Crystal record: AuCr2MnO4 (C2/m)

AuCr2MnO4 was modelled from AuCr2FeO4 (C2/m; itself made from PtCoO2 by substitution) by replacing Fe by Mn.

How was it computed?
We optimised the atoms and lattice with plane-wave PBE, keeping the symmetry. For comparison we relaxed it with the machine-learned potential MACE-MPA-0.

Computing times, on virtual CPUs of a shared Intel Xeon (Granite Rapids) server
Method | k-points | One run
PBE | 13×8×13 | 70 s on 12 CPUs
MACE-MPA-0 | n/a | under 1 s on 1 CPU
One run is the wall time to compute the 8-atom cell from scratch, at fixed geometry with those k-points, plus any analysis of its bands, orbitals and charges, which differs between methods.

The density of states is a broadened average over interpolated bands, and can be 20% or more from the value at the Fermi level itself. The orbitals' densities at the program's own Fermi level add up to more than the PBE density of states. Two such values in three are over 10% too low, and some by half. PBE often misses the gap of magnetic compounds like this one. The formation energy's elemental references include antiferromagnetic fcc Mn. Bulk AuCr2MnO4 was computed with parallel spins. At its relaxed geometry under PBE, the lower of two antiparallel starts ends within 15 meV per magnetic atom, so the true order is left open.

Where are the atoms?
The crystal is monoclinic, C2/m (No. 12), with a = 12.186 Å, b = 3.037 Å, c = 5.192 Å, β = 98.1°. Its sites are O 4i (0.3283, 0, 0.438), 4i (0.1633, 0, 0.052); Cr 4i (0.7477, 0, 0.247); Mn 2a (0, 0, 0); Au 2d (0, 1/2, 1/2).

What is known of its stability?
At 0 K, MACE-MPA-0 finds no imaginary vibration in a supercell of 32 atoms.

What does the calculation predict?
Property | PBE | MACE-MPA-0
Formation energy (eV/atom) | −1.364 | n/a
Spin moment per atom (μB) | 1.25 | n/a
Volume per atom (Å³) | 11.89 | 12.50
Bulk modulus (GPa) | n/a | 125
Density of states at E_F (states/eV per atom) | 0.17 | n/a

It has no band gap in PBE, and the states at the Fermi level are mainly Mn d and Cr d.